Crystal record: HfNb2Ru3 (P4/mmm)

This crystal was modelled from TiNb2Ru3 (P4/mmm) by replacing Ti by Hf.

The geometry is from r2SCAN (our DFT code, 500 eV cutoff) under symmetry constraints. Values from the hybrid HSE06 (our DFT code), PBEsol (our DFT code) and the machine-learned potential PET-OMat-S follow a separate relaxation.

Computing times, on virtual CPUs of a shared AMD EPYC server
Method | k-points | One run
r2SCAN (our DFT code) | 13×13×4 | 59 s on 1 CPU
r2SCAN (VASP) | 13×13×4 | not given
PBEsol (our DFT code) | 13×13×4 | 37 s on 1 CPU
LAK (VASP) | 13×13×4 | not given
HSEsol (our DFT code) | 11×11×3 | 52 s on 4 CPUs
HSE06 (our DFT code) | 11×11×3 | 71 s on 6 CPUs
PET-OMat-S | n/a | under 1 s on 1 CPU
One run is the wall time to compute the 6-atom cell from scratch, at fixed geometry with those k-points, plus any analysis of its bands, orbitals and charges, which differs between methods.

HSE06 tends to make a metal's bands too wide and its moments too large, so a GGA is often nearer to measurement. The density of states is a broadened average over interpolated bands, and can be 20% or more from the value at the Fermi level itself.

{"space_group": "P4/mmm (No. 123)", "abc_angstrom": [3.205, 3.205, 9.415], "angles": [90, 90, 90], "sites": [["Hf", "1a", 0, 0, 0], ["Nb", "2g", 0, 0, 0.3397], ["Ru", "1d", 0.5, 0.5, 0.5], ["Ru", "2h", 0.5, 0.5, 0.1711]]}

At 0 K, PBEsol finds it unstable against strain, though HSE06 finds no imaginary vibration at the zone centre.

Property | r2SCAN | HSE06 | PBEsol | PET-OMat-S
Formation energy (eV/atom) | −0.423 | −0.528 | −0.351 | −0.356
Volume per atom (Å³) | 16.12 | 15.96 | 15.81 | 16.37
Density of states at E_F (states/eV per atom) | 1.10 | 0.70 | 1.17 | n/a
Highest phonon at Γ (cm⁻¹) | n/a | n/a | 181 | 205

It has no band gap in r2SCAN, and the states at the Fermi level are mainly Ru d and Nb d. It has none in HSEsol or HSE06 either.